Relaxed structures: YSeH

In YSeH, one Se atom in 8 was replaced by N, Sb or Bi. All runs used one cell of 24 atoms, in which the atoms and the lattice relaxed.

YSeH (P-6m2), relaxed in r2SCAN (VASP):
{"group": "P-6m2", "cell": {"a": 3.839, "c": 3.918}, "sites": [["H", "1c", "1/3", "2/3", 0], ["Se", "1f", "2/3", "1/3", 0.5], ["Y", "1a", 0, 0, 0]]}

N substituting for Se in YSeH (P-6m2), 1 in 8, spin-polarized, relaxed in r2SCAN (VASP):
{"group": "P-6m2", "cell": {"a": 7.603, "c": 7.703}, "sites": [["H", "2h", "1/3", "2/3", 0.2425], ["H", "6n", 0.3329, 0.1665, 0.2457], ["N", "1a", 0, 0, 0], ["Se", "1b", 0, 0, 0.5], ["Se", "3j", 0.5015, 0.003, 0], ["Se", "3k", 0.004, 0.502, 0.5], ["Y", "2i", "2/3", "1/3", 0.2534], ["Y", "6n", 0.1612, 0.3224, 0.2406]]}

N substituting for Se in YSeH (P-6m2), 1 in 8, spin-polarized, relaxed in PBE (VASP):
{"group": "P-6m2", "cell": {"a": 7.619, "c": 7.679}, "sites": [["H", "2h", "1/3", "2/3", 0.2408], ["H", "6n", 0.3338, 0.1669, 0.2464], ["N", "1a", 0, 0, 0], ["Se", "1b", 0, 0, 0.5], ["Se", "3j", 0.5018, 0.0035, 0], ["Se", "3k", 0.0051, 0.5026, 0.5], ["Y", "2i", "2/3", "1/3", 0.254], ["Y", "6n", 0.1602, 0.3205, 0.239]]}

Sb substituting for Se in YSeH (P-6m2), 1 in 8, spin-polarized, relaxed in r2SCAN (VASP):
{"group": "P-6m2", "cell": {"a": 7.697, "c": 7.987}, "sites": [["H", "2h", "1/3", "2/3", 0.2549], ["H", "6n", 0.3331, 0.1666, 0.2509], ["Sb", "1a", 0, 0, 0], ["Se", "1b", 0, 0, 0.5], ["Se", "3j", 0.0015, 0.5008, 0], ["Se", "3k", 0.5016, 0.0033, 0.5], ["Y", "2i", "2/3", "1/3", 0.2482], ["Y", "6n", 0.1688, 0.3377, 0.2573]]}

Sb substituting for Se in YSeH (P-6m2), 1 in 8, spin-polarized, relaxed in PBE (VASP):
{"group": "P-6m2", "cell": {"a": 7.714, "c": 7.963}, "sites": [["H", "2h", "1/3", "2/3", 0.2544], ["H", "6n", 0.3324, 0.1662, 0.2491], ["Sb", "1a", 0, 0, 0], ["Se", "1b", 0, 0, 0.5], ["Se", "3j", 0.0015, 0.5008, 0], ["Se", "3k", 0.5018, 0.0037, 0.5], ["Y", "2i", "2/3", "1/3", 0.248], ["Y", "6n", 0.1688, 0.3377, 0.2566]]}

Bi substituting for Se in YSeH (P-6m2), 1 in 8, spin-polarized, relaxed in r2SCAN (VASP):
{"group": "P-6m2", "cell": {"a": 7.706, "c": 8.02}, "sites": [["Bi", "1a", 0, 0, 0], ["H", "2h", "1/3", "2/3", 0.2562], ["H", "6n", 0.3334, 0.1667, 0.2521], ["Se", "1b", 0, 0, 0.5], ["Se", "3j", 0.0021, 0.501, 0], ["Se", "3k", 0.5019, 0.0038, 0.5], ["Y", "2i", "2/3", "1/3", 0.2477], ["Y", "6n", 0.1695, 0.3389, 0.2591]]}

Bi substituting for Se in YSeH (P-6m2), 1 in 8, spin-polarized, relaxed in PBE (VASP):
{"group": "P-6m2", "cell": {"a": 7.718, "c": 8.019}, "sites": [["Bi", "1a", 0, 0, 0], ["H", "2h", "1/3", "2/3", 0.2566], ["H", "6n", 0.3328, 0.1664, 0.2514], ["Se", "1b", 0, 0, 0.5], ["Se", "3j", 0.0022, 0.5011, 0], ["Se", "3k", 0.5021, 0.0043, 0.5], ["Y", "2i", "2/3", "1/3", 0.2476], ["Y", "6n", 0.1696, 0.3392, 0.2592]]}
